Orthorhombic Na4LiCoO4 from first principles

The starting structure is that of Na5MnO4 (Pmn21), with Mn replaced by Co, and the Na on one of its sites replaced by Li.

VASP relaxed the atoms and the lattice in PBE+U, with PBE PAW potentials (Li_sv, O, Na_pv, Co), a 520 eV cutoff, Gaussian smearing of 0.05 eV, U = 3.32 eV on Co d and 3×4×4 k-points along the computed cell's own vectors. r2SCAN was run once at that geometry, with no U, from the same starting spins. The spins are collinear and spin–orbit coupling is left out, so no moment has an orbital part. An atom's moment is the part within a sphere round it, so the atoms' moments needn't add up to the cell's. In a test, such moments on V to Ni lay typically 0.2 to 0.4 μB from measured ordered moments. In a test, a search of spin orders like the one below ended with antiparallel spins for three in four known antiferromagnets, and with parallel ones for seven in eight ferromagnets.

Computing times, on virtual CPUs of a shared Intel Xeon server
Method | k-points | Work | Runs | Total CPU time
PBE+U (VASP) | 3×4×4 | 1 cell of 20 atoms, relaxed | 12 | 2.3 h
r2SCAN (VASP) | 3×4×4 | 1 cell of 20 atoms, fixed geometry | 1 | 79 min
A total includes any relaxation, mostly from another method's geometry, and further runs for band edges, spin states, other properties or references, whose cells and meshes can differ.

The atoms moved far, or the cell changed much in shape, as it relaxed. So its bonds may not be those of the starting structure. The PBE+U formation energy is against the pure elements, each relaxed by the same method but with no U on Co. It includes the fitted corrections of Wang et al. (2021) that the Materials Project uses: −0.687 eV for each O and −1.638 eV for each Co. In a test on known compounds, such values lay typically 0.05 eV per atom from measured enthalpies, and over 0.18 in one case of ten. It doesn't show whether the crystal is stable against other compounds.

Net spin moment of the 20-atom cell: PBE+U gives 0.00 μB, r2SCAN gives 0.00 μB
Formation energy: PBE+U gives −1.604 eV/atom
Volume: PBE+U gives 13.43 Å³ per atom

In PBE+U the state given has antiparallel spins that cancel, and a gap at the computed k-points. Its spins started with sizes of 0.6 μB on Co. The crystal was first relaxed from a start with parallel spins, and one other pattern of signs was then tried at that geometry. That lay 7 meV per atom of Co below the first state, so it was relaxed in its turn and is the one given. The first had parallel spins, with a net moment of 8.00 μB for this cell. So small a difference leaves the true order open. The relaxation kept the symmetry of the atoms and their starting spins. Any distortions of under 0.02 Å were then averaged out.

The crystal is orthorhombic (Pmn21). Its 20-atom cell in JSON:
{"lattice_angstrom": [[7.0859, 0.0, 0.0], [0.0, 6.3537, 0.0], [0.0, 0.0, 5.964]], "species": ["Li", "Li", "O", "O", "O", "O", "O", "O", "O", "O", "Na", "Na", "Na", "Na", "Na", "Na", "Na", "Na", "Co", "Co"], "fractional": [[0.5, 0.8174, 0.2499], [0.0, 0.1826, 0.7499], [0.5, 0.8799, 0.5972], [0.0, 0.1201, 0.0972], [0.5, 0.1425, 0.2092], [0.0, 0.8575, 0.7092], [0.7356, 0.2786, 0.615], [0.7644, 0.7214, 0.115], [0.2356, 0.7214, 0.115], [0.2644, 0.2786, 0.615], [0.7266, 0.6222, 0.7249], [0.2266, 0.3778, 0.2249], [0.2735, 0.6222, 0.7249], [0.7734, 0.3778, 0.2249], [0.1927, 0.96, 0.4136], [0.8073, 0.96, 0.4136], [0.6927, 0.04, 0.9136], [0.3073, 0.04, 0.9136], [0.5, 0.1868, 0.5294], [0.0, 0.8132, 0.0294]]}

Spin moments in μB, in the same order of atoms:
PBE+U: 0.00 0.00 0.16 −0.16 0.17 −0.17 0.23 −0.23 −0.23 0.23 0.00 0.00 0.00 0.00 0.00 0.00 0.00 0.00 2.91 −2.91
r2SCAN: 0.00 0.00 0.18 −0.18 0.18 −0.18 0.26 −0.26 −0.26 0.26 0.00 0.00 0.00 0.00 0.00 0.00 0.00 0.00 2.86 −2.86